Relaxed structures: CsSrBr3

Films of CsSrBr3 were cut with (11-20) or (10-11) faces. Each has the bulk's composition, and bare surfaces. Indices refer to the conventional cell of the ordered crystal (R-3). The in-plane lattice was held at the bulk's, and all atoms relaxed.

CsSrBr3 (R-3), relaxed in HSE06 (VASP):
{"group": "R-3", "cell": {"a": 8.175, "c": 23.761}, "sites": [["Br", "18f", 0.0139, 0.4035, 0.9256], ["Cs", "6c", 0, 0, 0.1388], ["Sr", "6c", 0, 0, 0.3397]]}

CsSrBr3 (R-3), relaxed in PBEsol (VASP):
{"group": "R-3", "cell": {"a": 8.054, "c": 23.176}, "sites": [["Br", "18f", 0.0143, 0.4084, 0.9235], ["Cs", "6c", 0, 0, 0.1373], ["Sr", "6c", 0, 0, 0.3398]]}

The (11-20) surface of CsSrBr3 (R-3), 8.1 Å film, relaxed in HSE06 (VASP):
20
Lattice="12.3227 -0.0623 0 -1.431 9.1093 0 0 0 20.4311" pbc="T T F"
Br 7.144 6.009 6.826
Br 4.508 1.156 6.947
Br -0.13 7.397 8.117
Cs 7.507 2.692 8.189
Sr 9.184 7.448 8.339
Sr 1.952 1.235 8.387
Br 11.202 1.338 8.361
Cs 3.884 7.102 8.371
Br 2.263 4.056 9.418
Br 6.912 8.43 10.134
Br 9.425 5.14 10.297
Br 3.183 0.467 11.013
Sr 3.494 3.288 12.044
Br 6.566 3.123 12.07
Sr 7.153 6.123 12.092
Cs 0.131 6.531 12.061
Cs 10.261 1.769 12.242
Br 4.144 6.235 12.314
Br 0.938 3.368 13.485
Br 9.194 7.561 13.605

The (11-20) surface of CsSrBr3 (R-3), 8.1 Å film, relaxed in PBEsol (VASP):
20
Lattice="12.0898 -0.0008 0 -1.3594 8.9137 0 0 0 20.4311" pbc="T T F"
Br 4.42 1.164 6.978
Br 6.956 5.89 6.956
Br -0.077 7.221 8.217
Cs 7.345 2.64 8.294
Sr 1.899 1.235 8.412
Br 10.947 1.393 8.384
Sr 9.026 7.335 8.373
Cs 3.816 6.995 8.498
Br 2.135 4.012 9.483
Br 6.8 8.337 10.153
Br 9.296 5.033 10.278
Br 3.231 0.444 10.948
Cs 0.19 6.376 11.934
Br 6.508 3.063 12.047
Sr 3.466 3.222 12.019
Cs 10.11 1.815 12.137
Sr 7.07 6.034 12.058
Br 4.083 6.15 12.214
Br 0.945 3.292 13.453
Br 9.139 7.479 13.475

The (11-20) surface of CsSrBr3 (R-3), 8.1 Å film, relaxed in r2SCAN (VASP):
20
Lattice="12.252 -0.0203 0 -1.3921 9.0409 0 0 0 20.4311" pbc="T T F"
Br 4.456 1.202 6.917
Br 7.066 5.979 6.891
Cs 7.458 2.656 8.248
Br -0.095 7.341 8.154
Sr 9.14 7.427 8.35
Sr 1.921 1.258 8.38
Br 11.102 1.393 8.373
Cs 3.835 7.086 8.443
Br 2.154 4.055 9.49
Br 6.875 8.424 10.149
Br 9.415 5.106 10.282
Br 3.276 0.455 10.942
Cs 0.203 6.465 11.988
Br 6.579 3.097 12.058
Sr 3.509 3.252 12.051
Sr 7.15 6.104 12.081
Cs 10.224 1.834 12.183
Br 4.133 6.21 12.278
Br 0.974 3.309 13.514
Br 9.224 7.552 13.541

The (10-11) surface of CsSrBr3 (R-3), 13.4 Å film, relaxed in HSE06 (VASP):
20
Lattice="8.1747 0 0 -4.0873 8.2656 0 0 0 25.5267" pbc="T T F"
Br 4.588 0.553 6.238
Cs -0.876 2.656 6.785
Br 1.647 5.172 8.646
Sr -0.357 7.46 8.646
Br 0.999 0.53 8.904
Br -2.15 5.02 9.245
Sr 3.677 6.525 10.463
Br 5.487 0.326 10.823
Cs 0.029 3.01 11.43
Br 3.053 4.527 12.692
Br -3.053 7.884 12.835
Cs 4.059 1.136 14.097
Br -1.4 3.82 14.704
Sr 4.498 5.887 15.063
Br 2.15 7.392 16.281
Br 3.088 3.616 16.623
Sr 0.357 4.951 16.88
Br -1.647 7.24 16.881
Cs 4.964 1.49 18.742
Br -0.501 3.593 19.289

The (10-11) surface of CsSrBr3 (R-3), 13.4 Å film, relaxed in PBEsol (VASP):
20
Lattice="8.0536 0 0 -4.0268 8.0677 0 0 0 25.5267" pbc="T T F"
Br 4.565 0.541 6.32
Cs -0.83 2.629 6.874
Br 1.6 5.005 8.735
Sr -0.345 7.305 8.718
Br 0.988 0.559 8.974
Br -2.128 4.887 9.28
Sr 3.619 6.373 10.499
Br 5.43 0.38 10.847
Cs 0.013 2.96 11.454
Br 3.009 4.387 12.697
Br -3.009 7.727 12.83
Cs 4.014 1.087 14.073
Br -1.403 3.667 14.68
Sr 4.435 5.742 15.028
Br 2.128 7.228 16.247
Br 3.039 3.488 16.553
Sr 0.345 4.809 16.809
Br -1.6 7.11 16.792
Cs 4.857 1.418 18.653
Br -0.538 3.506 19.207

The (10-11) surface of CsSrBr3 (R-3), 13.4 Å film, relaxed in r2SCAN (VASP):
20
Lattice="8.1508 0 0 -4.0754 8.1894 0 0 0 25.5267" pbc="T T F"
Br 4.591 0.529 6.259
Cs -0.844 2.675 6.763
Br 1.622 5.083 8.667
Sr -0.373 7.388 8.673
Br 0.974 0.531 8.893
Br -2.174 4.943 9.257
Sr 3.648 6.46 10.471
Br 5.463 0.35 10.833
Cs 0.011 2.976 11.422
Br 3.018 4.481 12.714
Br -3.018 7.816 12.813
Cs 4.065 1.132 14.105
Br -1.388 3.758 14.694
Sr 4.503 5.837 15.055
Br 2.174 7.354 16.269
Br 3.102 3.577 16.633
Sr 0.373 4.909 16.854
Br -1.622 7.215 16.86
Cs 4.919 1.433 18.764
Br -0.515 3.579 19.267
